Relaxed structures: Pd2Si

Biaxial strain was applied to Pd2Si in the (11-20) plane. Positive strain is tensile. The atoms and the rest of the lattice relaxed, so that the only stress is the imposed one.

Pd2Si (P-62m), -1% biaxial strain in the (11-20) plane, relaxed in r2SCAN:
{"group": "Amm2", "cell": {"a": 3.466, "b": 11.096, "c": 6.566}, "sites": [["Pd", "2a", 0, 0, 0.3935], ["Pd", "2b", 0.5, 0, 0.7338], ["Pd", "4d", 0, 0.1985, 0.808], ["Pd", "4e", 0.5, 0.1323, 0.1316], ["Si", "2a", 0, 0, 0.9983], ["Si", "4e", 0.5, 0.166, 0.4976]]}

Pd2Si (P-62m), -1% biaxial strain in the (11-20) plane, relaxed in PBEsol:
{"group": "Amm2", "cell": {"a": 3.411, "b": 11.09, "c": 6.558}, "sites": [["Pd", "2a", 0, 0, 0.3933], ["Pd", "2b", 0.5, 0, 0.733], ["Pd", "4d", 0, 0.1978, 0.8071], ["Pd", "4e", 0.5, 0.1327, 0.1324], ["Si", "2a", 0, 0, 0.9983], ["Si", "4e", 0.5, 0.1662, 0.4982]]}

Pd2Si (P-62m), -1% biaxial strain in the (11-20) plane, relaxed in HSE06:
{"group": "Amm2", "cell": {"a": 3.423, "b": 11.114, "c": 6.574}, "sites": [["Pd", "2a", 0, 0, 0.3943], ["Pd", "2b", 0.5, 0, 0.7335], ["Pd", "4d", 0, 0.1984, 0.8072], ["Pd", "4e", 0.5, 0.1323, 0.1319], ["Si", "2a", 0, 0, 0.9981], ["Si", "4e", 0.5, 0.1662, 0.498]]}

Pd2Si (P-62m), -1% biaxial strain in the (11-20) plane, relaxed in HISS:
{"group": "Amm2", "cell": {"a": 3.403, "b": 11.098, "c": 6.564}, "sites": [["Pd", "2a", 0, 0, 0.395], ["Pd", "2b", 0.5, 0, 0.7339], ["Pd", "4d", 0, 0.1987, 0.8069], ["Pd", "4e", 0.5, 0.1321, 0.1316], ["Si", "2a", 0, 0, 0.998], ["Si", "4e", 0.5, 0.1663, 0.4981]]}

Pd2Si (P-62m), -2% biaxial strain in the (11-20) plane, relaxed in r2SCAN:
{"group": "Amm2", "cell": {"a": 3.431, "b": 10.983, "c": 6.671}, "sites": [["Pd", "2a", 0, 0, 0.3932], ["Pd", "2b", 0.5, 0, 0.7314], ["Pd", "4d", 0, 0.2, 0.813], ["Pd", "4e", 0.5, 0.1325, 0.1312], ["Si", "2a", 0, 0, 0.9961], ["Si", "4e", 0.5, 0.1654, 0.4954]]}

Pd2Si (P-62m), -2% biaxial strain in the (11-20) plane, relaxed in PBEsol:
{"group": "Amm2", "cell": {"a": 3.377, "b": 10.978, "c": 6.661}, "sites": [["Pd", "2a", 0, 0, 0.393], ["Pd", "2b", 0.5, 0, 0.7305], ["Pd", "4d", 0, 0.1988, 0.8114], ["Pd", "4e", 0.5, 0.1329, 0.1324], ["Si", "2a", 0, 0, 0.9961], ["Si", "4e", 0.5, 0.1658, 0.4965]]}

Pd2Si (P-62m), -2% biaxial strain in the (11-20) plane, relaxed in HSE06:
{"group": "Amm2", "cell": {"a": 3.389, "b": 11.002, "c": 6.679}, "sites": [["Pd", "2a", 0, 0, 0.3942], ["Pd", "2b", 0.5, 0, 0.7308], ["Pd", "4d", 0, 0.1997, 0.812], ["Pd", "4e", 0.5, 0.1325, 0.1316], ["Si", "2a", 0, 0, 0.9957], ["Si", "4e", 0.5, 0.1658, 0.4961]]}

Pd2Si (P-62m), -2% biaxial strain in the (11-20) plane, relaxed in HISS:
{"group": "Amm2", "cell": {"a": 3.368, "b": 10.986, "c": 6.667}, "sites": [["Pd", "2a", 0, 0, 0.3948], ["Pd", "2b", 0.5, 0, 0.7312], ["Pd", "4d", 0, 0.1999, 0.8116], ["Pd", "4e", 0.5, 0.1322, 0.1313], ["Si", "2a", 0, 0, 0.9956], ["Si", "4e", 0.5, 0.1659, 0.4963]]}

Pd2Si (P-62m), -3% biaxial strain in the (11-20) plane, relaxed in r2SCAN:
{"group": "Amm2", "cell": {"a": 3.396, "b": 10.871, "c": 6.787}, "sites": [["Pd", "2a", 0, 0, 0.3928], ["Pd", "2b", 0.5, 0, 0.7287], ["Pd", "4d", 0, 0.2016, 0.8178], ["Pd", "4e", 0.5, 0.1328, 0.131], ["Si", "2a", 0, 0, 0.9935], ["Si", "4e", 0.5, 0.1649, 0.4936]]}

Pd2Si (P-62m), -3% biaxial strain in the (11-20) plane, relaxed in PBEsol:
{"group": "Amm2", "cell": {"a": 3.342, "b": 10.866, "c": 6.771}, "sites": [["Pd", "2a", 0, 0, 0.3929], ["Pd", "2b", 0.5, 0, 0.7278], ["Pd", "4d", 0, 0.1998, 0.8154], ["Pd", "4e", 0.5, 0.1332, 0.1325], ["Si", "2a", 0, 0, 0.9936], ["Si", "4e", 0.5, 0.1654, 0.495]]}

Pd2Si (P-62m), -3% biaxial strain in the (11-20) plane, relaxed in HSE06:
{"group": "Amm2", "cell": {"a": 3.354, "b": 10.89, "c": 6.789}, "sites": [["Pd", "2a", 0, 0, 0.3939], ["Pd", "2b", 0.5, 0, 0.7281], ["Pd", "4d", 0, 0.2008, 0.8164], ["Pd", "4e", 0.5, 0.1328, 0.1314], ["Si", "2a", 0, 0, 0.9933], ["Si", "4e", 0.5, 0.1654, 0.4945]]}

Pd2Si (P-62m), -3% biaxial strain in the (11-20) plane, relaxed in HISS:
{"group": "Amm2", "cell": {"a": 3.334, "b": 10.873, "c": 6.773}, "sites": [["Pd", "2a", 0, 0, 0.3945], ["Pd", "2b", 0.5, 0, 0.7286], ["Pd", "4d", 0, 0.2011, 0.8159], ["Pd", "4e", 0.5, 0.1325, 0.131], ["Si", "2a", 0, 0, 0.9932], ["Si", "4e", 0.5, 0.1654, 0.4949]]}

Pd2Si (P-62m), -3% biaxial strain in the (11-20) plane, other dimensions held, relaxed in r2SCAN:
{"group": "Amm2", "cell": {"a": 3.396, "b": 10.871, "c": 6.471}, "sites": [["Pd", "2a", 0, 0, 0.395], ["Pd", "2b", 0.5, 0, 0.7347], ["Pd", "4d", 0, 0.1989, 0.8068], ["Pd", "4e", 0.5, 0.132, 0.1316], ["Si", "2a", 0, 0, 0.9982], ["Si", "4e", 0.5, 0.1659, 0.4977]]}

Pd2Si (P-62m), -3% biaxial strain in the (11-20) plane, other dimensions held, relaxed in PBEsol:
{"group": "Amm2", "cell": {"a": 3.342, "b": 10.866, "c": 6.467}, "sites": [["Pd", "2a", 0, 0, 0.3944], ["Pd", "2b", 0.5, 0, 0.7335], ["Pd", "4d", 0, 0.1982, 0.8065], ["Pd", "4e", 0.5, 0.1325, 0.1324], ["Si", "2a", 0, 0, 0.9981], ["Si", "4e", 0.5, 0.1661, 0.4981]]}

Pd2Si (P-62m), -3% biaxial strain in the (11-20) plane, other dimensions held, relaxed in HSE06:
{"group": "Amm2", "cell": {"a": 3.354, "b": 10.89, "c": 6.482}, "sites": [["Pd", "2a", 0, 0, 0.3953], ["Pd", "2b", 0.5, 0, 0.734], ["Pd", "4d", 0, 0.1987, 0.8065], ["Pd", "4e", 0.5, 0.1322, 0.1319], ["Si", "2a", 0, 0, 0.9979], ["Si", "4e", 0.5, 0.1661, 0.4979]]}

Pd2Si (P-62m), -3% biaxial strain in the (11-20) plane, other dimensions held, relaxed in HISS:
{"group": "Amm2", "cell": {"a": 3.334, "b": 10.873, "c": 6.472}, "sites": [["Pd", "2a", 0, 0, 0.3958], ["Pd", "2b", 0.5, 0, 0.7343], ["Pd", "4d", 0, 0.1989, 0.8063], ["Pd", "4e", 0.5, 0.132, 0.1317], ["Si", "2a", 0, 0, 0.9979], ["Si", "4e", 0.5, 0.1661, 0.4981]]}
